Relaxed structures from a DFT study of interstitial B in ZrO2 (Pca21)

They can include metastable forms and reference structures, such as a clean host or a free molecule. Learned potentials proposed many of the starting structures, and made any amorphous part.

A periodic cell (BO64Zr32, charge +2, net moment 1 μB), relaxed in HSE06:
97
Lattice="10.5722 0 0 5.2861 -10.1442 0 5.2861 0 -10.1948" pbc="T T T"
Zr 10.69 -9.012 -10.16
Zr 18.683 -6.261 -10.178
Zr 10.691 -3.843 -10.176
Zr 13.38 -1.22 -10.178
Zr 13.321 -6.04 -10.095
Zr 8.072 -1.244 -10.124
Zr 16.202 -9.011 -10.012
O 14.666 -10.065 -8.855
O 19.973 -9.994 -8.899
O 17.28 -5.275 -8.914
O 11.977 -5.183 -8.879
O 9.365 -4.921 -8.908
O 14.628 -4.871 -8.917
O 6.733 -0.172 -8.922
O 12.08 -0.204 -8.848
O 11.319 -7.922 -8.432
O 8.656 -7.305 -8.386
O 13.937 -7.246 -8.399
O 6.006 -2.888 -8.393
O 11.275 -2.858 -8.389
O 8.631 -2.272 -8.404
O 13.93 -2.207 -8.354
O 16.612 -7.952 -8.279
Zr 18.378 -8.964 -7.561
Zr 13.056 -8.949 -7.642
Zr 10.394 -6.282 -7.625
Zr 15.669 -6.254 -7.62
Zr 7.751 -3.929 -7.626
Zr 13.031 -3.846 -7.588
Zr 5.134 -1.224 -7.623
Zr 10.4 -1.218 -7.596
O 11.755 -5.256 -6.352
O 9.116 -4.923 -6.355
O 14.409 -4.911 -6.363
O 6.486 -0.184 -6.368
O 11.759 -0.186 -6.365
O 9.144 -10.009 -6.347
O 14.393 -9.98 -6.341
O 6.479 -5.284 -6.348
O 12.47 -7.946 -5.854
O 9.819 -7.31 -5.855
O 15.11 -7.289 -5.844
O 7.179 -2.89 -5.833
O 12.457 -2.883 -5.818
O 4.544 -2.24 -5.829
O 9.814 -2.221 -5.818
O 7.211 -8.009 -5.729
Zr 10.731 -8.967 -5.093
Zr 15.943 -8.993 -5.128
Zr 8.069 -6.28 -5.077
Zr 13.353 -6.273 -5.09
Zr 5.434 -3.918 -5.093
Zr 10.697 -3.902 -5.087
Zr 8.059 -1.206 -5.082
Zr 13.376 -1.228 -5.106
O 11.921 -0.256 -3.883
O 9.315 -9.987 -3.812
O 14.608 -9.98 -3.8
O 6.691 -5.26 -3.792
O 11.976 -5.261 -3.822
O 9.335 -4.915 -3.819
O 14.616 -4.894 -3.816
O 6.685 -0.186 -3.811
O 5.967 -7.966 -3.276
O 11.284 -7.941 -3.304
O 8.638 -7.297 -3.289
O 13.921 -7.276 -3.276
O 5.989 -2.873 -3.278
O 11.258 -2.904 -3.259
O 3.344 -2.196 -3.267
O 8.617 -2.22 -3.268
Zr 7.646 -9.018 -2.782
Zr 10.414 -6.248 -2.608
Zr 13.027 -3.892 -2.555
Zr 5.148 -1.215 -2.573
Zr 13.034 -8.967 -2.528
Zr 5.087 -6.25 -2.544
Zr 7.75 -3.901 -2.537
Zr 10.373 -1.207 -2.539
O 11.755 -5.278 -1.272
O 3.845 -4.891 -1.264
O 9.141 -4.917 -1.263
O 6.495 -0.207 -1.251
O 1.202 -0.121 -1.316
O 14.403 -9.985 -1.247
O 9.069 -9.718 -1.231
O 6.48 -5.264 -1.228
O 9.774 -7.39 -0.799
B 8.829 -8.417 -0.65
O 7.486 -7.991 -0.67
O 12.519 -7.922 -0.734
O 4.648 -7.292 -0.733
O 1.922 -2.883 -0.732
O 7.197 -2.905 -0.718
O 9.852 -2.208 -0.72
O 4.55 -2.111 -0.749
Zr 10.753 -3.89 -0.005

A periodic cell (BO64Zr32, charge +1), relaxed in HSE06:
97
Lattice="10.5722 0 0 5.2861 -10.1442 0 5.2861 0 -10.1948" pbc="T T T"
Zr 10.723 -3.886 -10.193
O 6.724 -0.08 -8.968
O 14.674 -9.979 -8.924
O 12.002 -5.279 -8.873
O 17.313 -5.279 -8.921
O 9.354 -4.956 -8.926
O 14.651 -4.889 -8.921
O 12.016 -0.201 -8.937
O 20.018 -9.74 -8.842
B 10.06 -8.374 -8.534
O 16.599 -7.933 -8.363
O 13.828 -7.286 -8.352
O 6.01 -2.865 -8.388
O 11.299 -2.902 -8.379
O 8.652 -2.208 -8.385
O 13.955 -2.115 -8.412
O 8.873 -7.455 -8.308
Zr 7.755 -3.884 -7.663
Zr 10.399 -1.214 -7.657
Zr 13.075 -9.015 -7.597
Zr 18.221 -9.037 -7.576
Zr 15.684 -6.245 -7.639
Zr 13.096 -3.843 -7.649
Zr 5.176 -1.172 -7.644
Zr 10.459 -6.101 -7.512
O 10.971 -8.248 -7.435
O 9.136 -9.976 -6.368
O 14.435 -9.983 -6.381
O 6.511 -5.257 -6.388
O 9.179 -4.864 -6.4
O 14.449 -4.883 -6.384
O 6.566 -0.286 -6.359
O 11.754 -0.172 -6.383
O 11.845 -5.207 -6.334
O 12.522 -2.845 -5.855
O 4.599 -2.206 -5.874
O 7.239 -7.953 -5.795
O 15.187 -7.248 -5.833
O 7.251 -2.917 -5.828
O 9.876 -2.193 -5.82
O 12.635 -8.011 -5.671
O 9.904 -7.076 -5.572
Zr 10.78 -8.894 -5.181
Zr 16.01 -8.95 -5.073
Zr 8.099 -6.245 -5.06
Zr 13.414 -6.248 -5.074
Zr 5.472 -3.876 -5.112
Zr 10.761 -3.854 -5.061
Zr 8.093 -1.202 -5.088
Zr 13.416 -1.183 -5.096
O 9.391 -9.935 -3.851
O 12.02 -0.167 -3.88
O 14.654 -9.97 -3.835
O 6.717 -5.239 -3.816
O 12.02 -5.23 -3.81
O 14.66 -4.871 -3.835
O 9.353 -4.846 -3.815
O 6.723 -0.158 -3.836
O 13.949 -7.244 -3.293
O 6.026 -2.852 -3.304
O 11.317 -2.867 -3.287
O 3.385 -2.179 -3.299
O 8.656 -2.201 -3.271
O 5.993 -7.983 -3.237
O 11.283 -7.944 -3.242
O 8.613 -7.221 -3.216
Zr 7.832 -8.987 -2.612
Zr 13.035 -8.932 -2.586
Zr 10.405 -6.254 -2.566
Zr 5.132 -6.229 -2.582
Zr 7.773 -3.89 -2.557
Zr 5.151 -1.158 -2.573
Zr 10.421 -1.202 -2.588
Zr 13.075 -3.862 -2.548
O 1.342 -0.308 -1.375
O 14.414 -10.01 -1.319
O 9.186 -9.938 -1.285
O 11.809 -5.262 -1.28
O 6.499 -5.232 -1.256
O 3.865 -4.861 -1.287
O 9.151 -4.879 -1.27
O 6.514 -0.169 -1.288
O 4.5 -7.227 -0.867
O 7.231 -7.934 -0.78
O 12.521 -7.948 -0.712
O 9.875 -7.244 -0.692
O 1.955 -2.907 -0.707
O 7.215 -2.866 -0.734
O 4.588 -2.193 -0.744
O 9.878 -2.19 -0.734
Zr 5.466 -8.923 -0.383
Zr 13.377 -6.224 -0.069
Zr 8.08 -1.22 -0.053
Zr 10.75 -8.954 -0.015
Zr 8.097 -6.257 -0.01
Zr 10.755 -3.885 -0.016
Zr 2.821 -1.161 -0.02

A periodic cell (BO64Zr32, net moment 1 μB), relaxed in HSE06:
97
Lattice="10.5722 0 0 5.2861 -10.1442 0 5.2861 0 -10.1948" pbc="T T T"
Zr 18.693 -6.262 -10.174
Zr 16.031 -3.883 -10.178
Zr 13.353 -1.188 -10.159
Zr 10.739 -9.031 -10.145
Zr 16.046 -8.893 -10.105
Zr 13.447 -6.242 -10.071
Zr 8.023 -1.176 -10.111
O 14.716 -10.077 -8.862
O 19.92 -9.965 -8.887
O 17.301 -5.277 -8.908
O 11.999 -5.231 -8.904
O 9.381 -4.906 -8.907
O 14.642 -4.861 -8.894
O 12.039 -0.14 -8.915
O 6.567 -0.411 -8.818
O 11.303 -7.946 -8.433
O 8.648 -7.272 -8.361
O 11.296 -2.865 -8.413
O 8.628 -2.245 -8.373
O 13.907 -2.2 -8.353
O 16.559 -7.95 -8.299
O 5.956 -2.964 -8.313
O 13.926 -7.119 -8.155
Zr 13.06 -8.968 -7.792
Zr 18.362 -8.966 -7.611
Zr 10.415 -6.26 -7.637
Zr 15.706 -6.225 -7.593
Zr 7.755 -3.902 -7.627
Zr 13.048 -3.902 -7.626
Zr 5.098 -1.232 -7.595
Zr 10.43 -1.227 -7.604
O 14.418 -9.956 -6.379
O 11.777 -5.244 -6.36
O 9.149 -4.903 -6.356
O 11.784 -0.187 -6.392
O 9.137 -9.992 -6.324
O 6.521 -5.27 -6.332
O 14.438 -4.867 -6.332
O 6.496 -0.168 -6.347
O 9.853 -7.295 -5.863
O 7.234 -7.987 -5.774
O 12.482 -7.933 -5.83
O 15.172 -7.235 -5.765
O 7.203 -2.874 -5.822
O 12.474 -2.868 -5.842
O 4.566 -2.219 -5.763
O 9.845 -2.205 -5.812
Zr 10.768 -8.952 -5.091
Zr 15.968 -8.981 -5.147
Zr 8.109 -6.271 -5.092
Zr 13.38 -6.289 -5.09
Zr 5.455 -3.922 -5.08
Zr 10.728 -3.898 -5.074
Zr 8.076 -1.167 -5.112
Zr 13.377 -1.226 -5.091
O 11.949 -0.224 -3.886
O 14.626 -9.968 -3.816
O 6.736 -5.26 -3.795
O 12.014 -5.243 -3.816
O 9.37 -4.907 -3.802
O 14.661 -4.899 -3.782
O 6.716 -0.188 -3.803
O 9.349 -9.98 -3.739
O 5.977 -7.949 -3.341
O 11.29 -7.931 -3.277
O 8.676 -7.289 -3.322
O 5.999 -2.888 -3.284
O 11.276 -2.884 -3.267
O 3.341 -2.197 -3.262
O 8.621 -2.221 -3.285
O 13.913 -7.272 -3.249
Zr 7.685 -8.961 -2.775
Zr 5.161 -1.265 -2.571
Zr 13.025 -8.954 -2.52
Zr 5.12 -6.266 -2.519
Zr 10.425 -6.25 -2.524
Zr 7.777 -3.914 -2.52
Zr 13.043 -3.89 -2.527
Zr 10.356 -1.211 -2.546
O 14.355 -10.013 -1.26
O 11.804 -5.23 -1.272
O 1.167 -0.169 -1.327
O 6.361 -0.115 -1.269
O 6.475 -5.221 -1.248
O 3.858 -4.882 -1.245
O 9.138 -4.876 -1.244
O 8.89 -9.557 -1.033
O 7.214 -7.852 -0.982
O 7.16 -2.823 -0.766
O 4.52 -2.105 -0.761
O 12.51 -7.941 -0.696
O 4.587 -7.308 -0.731
O 9.96 -7.143 -0.662
O 1.904 -2.859 -0.706
O 9.837 -2.209 -0.711
B 8.002 -8.729 -0.167
Zr 5.433 -3.858 -0.004

A periodic cell (BO64Zr32, charge -1), relaxed in HSE06:
97
Lattice="10.5722 0 0 5.2861 -10.1442 0 5.2861 0 -10.1948" pbc="T T T"
Zr 18.696 -6.276 -10.18
Zr 16.026 -3.89 -10.186
Zr 13.344 -1.168 -10.167
Zr 10.821 -9.05 -10.149
Zr 15.98 -8.871 -10.11
Zr 8.001 -1.116 -10.124
Zr 13.486 -6.359 -10.032
O 14.687 -10.088 -8.862
O 19.9 -9.962 -8.897
O 17.305 -5.282 -8.911
O 11.993 -5.248 -8.92
O 9.379 -4.907 -8.913
O 14.653 -4.879 -8.889
O 12.01 -0.145 -8.92
O 6.525 -0.45 -8.813
O 11.325 -7.947 -8.427
O 11.292 -2.881 -8.408
O 8.624 -2.245 -8.364
O 13.898 -2.209 -8.362
O 16.523 -7.95 -8.29
O 8.643 -7.269 -8.35
O 5.938 -2.984 -8.297
O 13.898 -7.072 -8.038
Zr 13.08 -8.956 -7.796
Zr 10.417 -6.255 -7.652
Zr 18.351 -8.974 -7.632
Zr 15.72 -6.207 -7.573
Zr 7.753 -3.893 -7.638
Zr 13.05 -3.929 -7.649
Zr 5.075 -1.235 -7.599
Zr 10.425 -1.237 -7.615
O 14.425 -9.948 -6.383
O 11.785 -5.249 -6.369
O 9.156 -4.9 -6.366
O 6.499 -0.16 -6.354
O 11.784 -0.188 -6.401
O 9.129 -9.988 -6.332
O 6.531 -5.263 -6.325
O 14.451 -4.845 -6.32
O 9.867 -7.289 -5.863
O 12.479 -2.87 -5.854
O 7.237 -7.982 -5.79
O 12.493 -7.943 -5.8
O 7.206 -2.87 -5.819
O 9.849 -2.198 -5.81
O 15.193 -7.217 -5.728
O 4.573 -2.208 -5.75
Zr 10.771 -8.951 -5.088
Zr 15.979 -8.981 -5.149
Zr 8.115 -6.271 -5.096
Zr 13.392 -6.288 -5.092
Zr 5.461 -3.915 -5.068
Zr 10.736 -3.895 -5.087
Zr 8.072 -1.161 -5.116
Zr 13.375 -1.227 -5.096
O 11.954 -0.213 -3.9
O 14.628 -9.969 -3.827
O 6.747 -5.258 -3.799
O 12.022 -5.234 -3.825
O 9.374 -4.903 -3.818
O 14.67 -4.901 -3.774
O 6.719 -0.185 -3.805
O 9.352 -9.979 -3.743
O 5.98 -7.954 -3.341
O 11.287 -7.93 -3.275
O 8.674 -7.289 -3.328
O 5.994 -2.883 -3.278
O 11.274 -2.882 -3.281
O 3.333 -2.193 -3.268
O 8.611 -2.224 -3.291
O 13.906 -7.269 -3.239
Zr 7.691 -8.964 -2.756
Zr 5.155 -1.261 -2.559
Zr 10.344 -1.216 -2.555
Zr 13.019 -8.951 -2.509
Zr 5.125 -6.274 -2.506
Zr 10.431 -6.233 -2.535
Zr 7.78 -3.924 -2.504
Zr 13.045 -3.881 -2.514
O 1.177 -0.207 -1.361
O 14.358 -10.022 -1.277
O 6.453 -5.2 -1.269
O 11.816 -5.222 -1.284
O 9.145 -4.876 -1.254
O 6.355 -0.112 -1.271
O 3.852 -4.883 -1.244
O 8.913 -9.563 -1.046
O 7.181 -7.867 -0.975
O 7.156 -2.815 -0.762
O 4.511 -2.109 -0.764
O 12.509 -7.952 -0.685
O 4.584 -7.304 -0.722
O 10.018 -7.095 -0.691
O 1.887 -2.854 -0.708
O 9.825 -2.213 -0.717
B 8.022 -8.725 -0.11
Zr 5.431 -3.863 -0.013

A periodic cell (BO64Zr32, charge +3), relaxed in DD-RSH-CAM:
97
Lattice="10.5722 0 0 5.2861 -10.1442 0 5.2861 0 -10.1948" pbc="T T T"
Zr 16.045 -8.97 -10.183
Zr 8.082 -1.166 -10.181
O 14.644 -4.985 -8.997
O 14.677 -9.982 -8.863
O 19.96 -9.947 -8.911
O 17.303 -5.215 -8.902
O 9.343 -4.862 -8.912
O 12.015 -0.179 -8.912
O 6.719 -0.114 -8.913
O 12.063 -5.626 -8.828
O 16.506 -7.909 -8.418
O 8.622 -7.299 -8.398
O 13.651 -7.306 -8.406
B 12.362 -6.902 -8.45
O 11.31 -2.991 -8.434
O 6.001 -2.83 -8.422
O 8.658 -2.191 -8.413
O 13.928 -2.218 -8.417
O 11.374 -7.791 -8.267
Zr 18.294 -8.969 -7.618
Zr 15.73 -6.212 -7.612
Zr 7.712 -3.822 -7.637
Zr 13.065 -3.828 -7.565
Zr 10.439 -1.261 -7.625
Zr 5.078 -1.187 -7.646
Zr 13.114 -9.207 -7.508
Zr 10.113 -6.157 -7.486
O 9.106 -9.975 -6.369
O 6.385 -5.205 -6.352
O 11.674 -5.212 -6.374
O 14.347 -4.96 -6.389
O 6.474 -0.195 -6.369
O 11.743 -0.159 -6.361
O 14.427 -10.098 -6.312
O 8.965 -4.936 -6.338
O 17.736 -7.913 -5.87
O 15.081 -7.351 -5.936
O 12.486 -2.822 -5.893
O 9.83 -2.288 -5.894
O 4.519 -2.23 -5.897
O 12.497 -7.973 -5.85
O 9.77 -7.296 -5.787
O 7.171 -2.847 -5.847
Zr 10.746 -8.946 -5.08
Zr 16.021 -8.949 -5.066
Zr 13.379 -6.311 -5.073
Zr 10.739 -3.868 -5.051
Zr 5.41 -3.847 -5.065
Zr 13.375 -1.16 -5.074
Zr 8.015 -6.292 -4.984
Zr 8.091 -1.255 -5.022
O 9.406 -4.928 -3.86
O 14.686 -9.989 -3.792
O 9.384 -9.946 -3.807
O 6.722 -5.19 -3.786
O 12.058 -5.224 -3.817
O 14.675 -4.919 -3.819
O 6.742 -0.152 -3.817
O 12.043 -0.137 -3.803
O 6.058 -7.877 -3.342
O 11.337 -7.904 -3.344
O 13.987 -7.301 -3.321
O 6.04 -2.799 -3.326
O 11.344 -2.836 -3.323
O 3.413 -2.213 -3.338
O 8.71 -2.226 -3.307
O 8.654 -7.231 -3.201
Zr 10.499 -6.225 -2.607
Zr 7.75 -3.827 -2.561
Zr 5.132 -1.145 -2.555
Zr 7.777 -8.937 -2.516
Zr 13.069 -8.949 -2.543
Zr 5.132 -6.256 -2.528
Zr 13.084 -3.858 -2.547
Zr 10.447 -1.184 -2.537
O 9.221 -4.81 -1.379
O 14.437 -9.951 -1.261
O 11.805 -5.224 -1.269
O 3.862 -4.896 -1.27
O 6.503 -0.161 -1.272
O 1.199 -0.132 -1.269
O 9.133 -9.964 -1.24
O 6.53 -5.203 -1.244
O 12.484 -7.922 -0.762
O 9.872 -7.27 -0.778
O 1.924 -2.824 -0.771
O 7.191 -2.842 -0.764
O 4.547 -2.207 -0.778
O 7.179 -7.887 -0.739
O 4.554 -7.28 -0.749
O 9.854 -2.183 -0.748
Zr 8.241 -6.186 -0.29
Zr 5.407 -8.977 -0.056
Zr 5.388 -3.823 -0.052
Zr 13.361 -6.247 -0.001
Zr 10.758 -3.857 -0.009
Zr 8.103 -1.184 -0.006

A periodic cell (BO64Zr32, charge +2, net moment 1 μB), relaxed in DD-RSH-CAM:
97
Lattice="10.5722 0 0 5.2861 -10.1442 0 5.2861 0 -10.1948" pbc="T T T"
Zr 18.685 -6.266 -10.162
Zr 16.039 -3.882 -10.186
Zr 10.693 -3.84 -10.163
Zr 13.383 -1.228 -10.166
Zr 10.689 -9.01 -10.146
Zr 13.319 -6.046 -10.079
Zr 8.076 -1.253 -10.103
Zr 16.203 -9.004 -10
O 20.006 -10.017 -8.89
O 17.306 -5.257 -8.906
O 12.001 -5.16 -8.866
O 9.392 -4.939 -8.9
O 14.654 -4.892 -8.911
O 6.764 -0.147 -8.918
O 14.699 -10.09 -8.845
O 12.112 -0.178 -8.843
O 11.34 -7.898 -8.452
O 8.676 -7.326 -8.412
O 13.947 -7.261 -8.407
O 6.022 -2.861 -8.418
O 11.293 -2.831 -8.415
O 8.649 -2.3 -8.429
O 13.947 -2.232 -8.379
O 16.631 -7.925 -8.301
Zr 13.058 -8.94 -7.626
Zr 10.397 -6.29 -7.611
Zr 15.666 -6.262 -7.604
Zr 7.749 -3.923 -7.611
Zr 13.038 -3.839 -7.573
Zr 5.138 -1.231 -7.607
Zr 10.407 -1.225 -7.578
Zr 18.382 -8.95 -7.544
O 14.385 -4.926 -6.353
O 6.463 -0.166 -6.36
O 11.731 -0.162 -6.363
O 9.119 -10.028 -6.334
O 14.372 -9.992 -6.325
O 6.452 -5.264 -6.337
O 11.728 -5.236 -6.341
O 9.09 -4.941 -6.348
O 12.451 -7.922 -5.876
O 9.801 -7.337 -5.88
O 15.091 -7.309 -5.861
O 7.157 -2.864 -5.859
O 4.521 -2.265 -5.854
O 7.19 -7.981 -5.759
O 12.429 -2.853 -5.848
O 9.79 -2.244 -5.84
Zr 10.729 -8.962 -5.08
Zr 15.937 -8.988 -5.116
Zr 8.065 -6.284 -5.064
Zr 13.348 -6.279 -5.075
Zr 5.429 -3.91 -5.078
Zr 10.694 -3.896 -5.071
Zr 8.049 -1.21 -5.069
Zr 13.372 -1.237 -5.092
O 11.94 -0.238 -3.882
O 9.331 -10.002 -3.8
O 14.627 -9.998 -3.791
O 11.992 -5.251 -3.808
O 6.71 -5.244 -3.779
O 9.358 -4.932 -3.811
O 14.636 -4.911 -3.808
O 6.696 -0.176 -3.798
O 5.986 -7.943 -3.292
O 11.301 -7.921 -3.327
O 8.652 -7.319 -3.32
O 13.936 -7.3 -3.298
O 6.002 -2.852 -3.3
O 11.276 -2.879 -3.285
O 3.359 -2.224 -3.296
O 8.63 -2.242 -3.295
Zr 7.65 -9.014 -2.772
Zr 10.418 -6.254 -2.595
Zr 5.151 -1.221 -2.559
Zr 13.038 -8.966 -2.518
Zr 5.084 -6.256 -2.53
Zr 7.755 -3.892 -2.521
Zr 13.028 -3.889 -2.543
Zr 10.373 -1.211 -2.525
O 11.731 -5.256 -1.264
O 3.825 -4.907 -1.255
O 9.118 -4.934 -1.257
O 1.165 -0.099 -1.319
O 14.379 -10.001 -1.237
O 9.036 -9.726 -1.216
O 6.46 -5.253 -1.217
O 6.475 -0.193 -1.244
O 12.513 -7.905 -0.754
O 9.775 -7.422 -0.819
O 4.641 -7.313 -0.755
O 1.908 -2.861 -0.756
O 4.533 -2.133 -0.767
B 8.828 -8.424 -0.652
O 7.499 -7.978 -0.68
O 7.178 -2.881 -0.744
O 9.833 -2.238 -0.748

A periodic cell (BO64Zr32, charge +1), relaxed in DD-RSH-CAM:
97
Lattice="10.5722 0 0 5.2861 -10.1442 0 5.2861 0 -10.1948" pbc="T T T"
Zr 13.383 -6.26 -10.191
Zr 10.717 -3.879 -10.18
O 6.756 -0.08 -8.952
O 14.695 -9.998 -8.918
O 12.02 -5.272 -8.858
O 17.336 -5.26 -8.911
O 9.375 -4.974 -8.92
O 14.671 -4.908 -8.91
O 12.037 -0.188 -8.932
O 20.042 -9.752 -8.822
B 10.064 -8.381 -8.533
O 16.609 -7.914 -8.386
O 13.834 -7.314 -8.38
O 11.316 -2.882 -8.404
O 6.022 -2.847 -8.407
O 8.671 -2.235 -8.411
O 13.969 -2.136 -8.435
O 8.889 -7.479 -8.323
Zr 13.074 -9.016 -7.579
Zr 18.222 -9.031 -7.567
Zr 15.687 -6.251 -7.624
Zr 7.756 -3.874 -7.649
Zr 13.097 -3.839 -7.637
Zr 5.176 -1.177 -7.629
Zr 10.398 -1.222 -7.646
Zr 10.451 -6.106 -7.49
O 10.976 -8.241 -7.449
O 9.117 -9.987 -6.357
O 14.412 -10.003 -6.372
O 6.484 -5.238 -6.378
O 9.154 -4.884 -6.393
O 14.423 -4.899 -6.375
O 11.73 -0.147 -6.384
O 11.818 -5.186 -6.32
O 6.541 -0.27 -6.343
O 15.17 -7.268 -5.858
O 7.235 -2.892 -5.851
O 12.508 -2.82 -5.878
O 4.583 -2.225 -5.896
O 7.225 -7.929 -5.82
O 9.863 -2.213 -5.842
O 12.616 -7.985 -5.689
O 9.886 -7.092 -5.593
Zr 10.783 -8.888 -5.174
Zr 16.009 -8.939 -5.06
Zr 13.413 -6.247 -5.057
Zr 5.473 -3.866 -5.1
Zr 8.086 -1.202 -5.077
Zr 13.415 -1.188 -5.082
Zr 8.097 -6.253 -5.047
Zr 10.757 -3.845 -5.045
O 12.049 -0.145 -3.879
O 14.683 -9.989 -3.827
O 9.412 -9.949 -3.836
O 6.741 -5.22 -3.803
O 12.045 -5.208 -3.796
O 9.379 -4.864 -3.804
O 14.686 -4.884 -3.827
O 6.75 -0.139 -3.821
O 6.013 -7.953 -3.271
O 11.3 -7.921 -3.265
O 13.967 -7.267 -3.32
O 6.045 -2.828 -3.328
O 11.337 -2.838 -3.31
O 3.402 -2.198 -3.32
O 8.679 -2.225 -3.298
O 8.63 -7.242 -3.234
Zr 7.833 -8.984 -2.599
Zr 13.04 -8.925 -2.571
Zr 5.138 -6.233 -2.577
Zr 5.159 -1.163 -2.561
Zr 10.419 -1.206 -2.567
Zr 10.407 -6.259 -2.546
Zr 7.782 -3.884 -2.544
Zr 13.081 -3.853 -2.531
O 1.331 -0.302 -1.368
O 9.169 -9.951 -1.276
O 14.399 -10.018 -1.302
O 11.789 -5.25 -1.265
O 3.844 -4.879 -1.277
O 9.129 -4.896 -1.261
O 6.496 -0.154 -1.278
O 6.474 -5.217 -1.246
O 4.48 -7.248 -0.896
O 7.207 -7.912 -0.801
O 7.2 -2.846 -0.758
O 4.573 -2.215 -0.77
O 9.861 -2.217 -0.76
O 12.504 -7.926 -0.736
O 9.857 -7.269 -0.713
O 1.937 -2.892 -0.729
Zr 5.454 -8.924 -0.39
Zr 13.37 -6.225 -0.06
Zr 10.75 -8.953 -0.001
Zr 10.75 -3.882 0.001
Zr 2.816 -1.167 -0.012
Zr 8.073 -1.226 -0.043

A periodic cell (BO64Zr32, net moment 1 μB), relaxed in DD-RSH-CAM:
97
Lattice="10.5722 0 0 5.2861 -10.1442 0 5.2861 0 -10.1948" pbc="T T T"
Zr 18.69 -6.269 -10.159
Zr 10.713 -3.854 -10.189
Zr 16.029 -3.877 -10.168
Zr 10.734 -9.023 -10.127
Zr 16.038 -8.886 -10.095
Zr 8.021 -1.186 -10.092
Zr 13.348 -1.203 -10.144
Zr 13.454 -6.249 -10.047
O 19.935 -9.981 -8.881
O 17.327 -5.261 -8.9
O 12.021 -5.211 -8.899
O 9.406 -4.926 -8.903
O 14.671 -4.879 -8.884
O 12.053 -0.122 -8.918
O 14.727 -10.086 -8.848
O 6.589 -0.404 -8.797
O 11.317 -7.93 -8.437
O 8.667 -7.294 -8.387
O 11.314 -2.84 -8.436
O 8.646 -2.268 -8.403
O 13.923 -2.224 -8.378
O 16.578 -7.929 -8.322
O 5.973 -2.947 -8.339
O 13.94 -7.13 -8.157
Zr 13.064 -8.967 -7.788
Zr 18.363 -8.96 -7.603
Zr 10.42 -6.262 -7.623
Zr 15.712 -6.239 -7.58
Zr 7.756 -3.894 -7.615
Zr 13.051 -3.901 -7.613
Zr 5.108 -1.233 -7.587
Zr 10.429 -1.233 -7.59
O 14.4 -9.973 -6.367
O 11.753 -5.223 -6.353
O 9.127 -4.923 -6.351
O 11.758 -0.165 -6.394
O 9.114 -10.009 -6.315
O 6.501 -5.249 -6.324
O 14.418 -4.885 -6.321
O 6.472 -0.149 -6.328
O 12.47 -7.915 -5.856
O 9.842 -7.312 -5.88
O 7.187 -2.85 -5.851
O 12.458 -2.846 -5.865
O 7.213 -7.959 -5.81
O 15.161 -7.254 -5.774
O 4.55 -2.243 -5.783
O 9.826 -2.229 -5.838
Zr 15.964 -8.982 -5.133
Zr 10.768 -8.939 -5.077
Zr 8.102 -6.273 -5.083
Zr 13.376 -6.298 -5.078
Zr 5.451 -3.917 -5.07
Zr 10.723 -3.891 -5.062
Zr 8.068 -1.172 -5.101
Zr 13.377 -1.236 -5.08
O 11.975 -0.202 -3.887
O 14.649 -9.99 -3.808
O 6.76 -5.245 -3.791
O 12.037 -5.225 -3.811
O 9.394 -4.923 -3.795
O 14.687 -4.92 -3.774
O 6.733 -0.172 -3.791
O 9.37 -9.991 -3.724
O 6 -7.933 -3.352
O 11.306 -7.908 -3.295
O 8.69 -7.307 -3.347
O 13.928 -7.294 -3.27
O 6.018 -2.87 -3.309
O 11.294 -2.858 -3.291
O 3.364 -2.228 -3.291
O 8.635 -2.242 -3.308
Zr 7.7 -8.955 -2.764
Zr 5.169 -1.27 -2.561
Zr 13.026 -8.951 -2.506
Zr 5.124 -6.274 -2.508
Zr 10.428 -6.25 -2.51
Zr 7.781 -3.912 -2.51
Zr 13.045 -3.888 -2.516
Zr 10.353 -1.218 -2.529
O 14.324 -10.035 -1.251
O 6.443 -5.197 -1.252
O 11.778 -5.208 -1.269
O 1.134 -0.154 -1.315
O 6.324 -0.087 -1.269
O 3.834 -4.899 -1.238
O 9.116 -4.891 -1.233
O 8.861 -9.56 -1.009
O 7.22 -7.846 -0.973
O 7.141 -2.803 -0.791
O 4.503 -2.12 -0.776
O 12.499 -7.923 -0.716
O 4.581 -7.329 -0.749
O 9.946 -7.157 -0.678
O 1.895 -2.838 -0.729
O 9.819 -2.233 -0.733
B 7.992 -8.73 -0.168
